Magnetic moments of CaNi2B2O6 (I-42m)

The starting structure is that of SrCu2B2O6 (I-42m), with Cu replaced by Ni, and Sr replaced by Ca.

Method
VASP relaxed the atoms and the lattice in PBE+U, with PBE PAW potentials (B, O, Ca_pv, Ni_pv), a 520 eV cutoff, Gaussian smearing of 0.05 eV, U = 6.2 eV on Ni d and 4×4×4 k-points along the computed cell's own vectors. r2SCAN was run once at that geometry, with no U, from the same starting spins. The spins are collinear and spin–orbit coupling is left out, so no moment has an orbital part. An atom's moment is the part within a sphere round it, so the atoms' moments needn't add up to the cell's. In a test, such moments on V to Ni lay typically 0.2 to 0.4 μB from measured ordered moments. In a test, a search of spin orders like the one below ended with antiparallel spins for three in four known antiferromagnets, and with parallel ones for seven in eight ferromagnets.

Computing times, on virtual CPUs of a shared server
Method | k-points | Work | Runs | Total CPU time
PBE+U (VASP) | 4×4×4 | 1 cell of 22 atoms, relaxed | 6 | 2.3 h
r2SCAN (VASP) | 4×4×4 | 1 cell of 22 atoms, fixed geometry | 1 | 53 min
A total includes any relaxation, mostly from another method's geometry, and further runs for band edges, spin states, other properties or references, whose cells and meshes can differ.

The PBE+U formation energy is against the pure elements, each relaxed by the same method but with no U on Ni. It includes the fitted corrections of Wang et al. (2021) that the Materials Project uses: −0.687 eV for each O and −2.541 eV for each Ni. In a test on known compounds, such values lay typically 0.05 eV per atom from measured enthalpies, and over 0.18 in one case of ten. It doesn't show whether the crystal is stable against other compounds.

Results
Net spin moment of the 22-atom cell: PBE+U gives 0.00 μB, r2SCAN gives 0.00 μB
Formation energy: PBE+U gives −2.374 eV/atom
Volume: PBE+U gives 12.12 Å³ per atom

In PBE+U the state given has antiparallel spins that cancel, and a gap at the computed k-points. Its spins started with sizes of 3 μB on Ni. The crystal was first relaxed from a start with parallel spins, and two other patterns of signs were then tried at that geometry. The lower lay 4 meV per atom of Ni below the first state, so it was relaxed in its turn and is the one given. The first had parallel spins, with a net moment of 8.00 μB for this cell. So small a difference leaves the true order open. The relaxation kept the symmetry of the atoms and their starting spins. Any distortions of under 0.02 Å were then averaged out.

Structure
The crystal is tetragonal (I-42m). Its 22-atom cell in fractional coordinates:
a, b, c = 7.161, 7.161, 7.161 Å; α, β, γ = 102.27°, 102.27°, 125.1°
B 0.0398 0.4416 0
B 0.9602 0.9602 0.4018
B 0.4416 0.0398 0
B 0.5584 0.5584 0.5982
O 0.9618 0.148 0.5055
O 0.5437 0.0382 0.1862
O 0.3575 0.852 0.8138
O 0.148 0.9618 0.5055
O 0.0382 0.5437 0.1862
O 0.4563 0.6425 0.4945
O 0.561 0.561 0.7943
O 0.2333 0.439 0
O 0.439 0.2333 0
O 0.7667 0.7667 0.2057
O 0.6425 0.4563 0.4945
O 0.852 0.3575 0.8138
Ca 0.5 0 0.5
Ca 0 0.5 0.5
Ni 0.2287 0.2287 0.7585
Ni 0.5298 0.7713 0
Ni 0.7713 0.5298 0
Ni 0.4702 0.4702 0.2415

Spin moments in μB, in the same order of atoms:
PBE+U: 0.00 0.00 0.00 0.00 0.04 −0.04 −0.04 0.04 −0.04 0.04 −0.02 0.02 0.02 −0.02 0.04 −0.04 0.00 0.00 1.77 −1.77 −1.77 1.77
r2SCAN: 0.00 0.00 0.00 0.00 0.06 −0.06 −0.06 0.06 −0.06 0.06 −0.02 0.02 0.02 −0.02 0.06 −0.06 0.00 0.00 1.65 −1.65 −1.65 1.65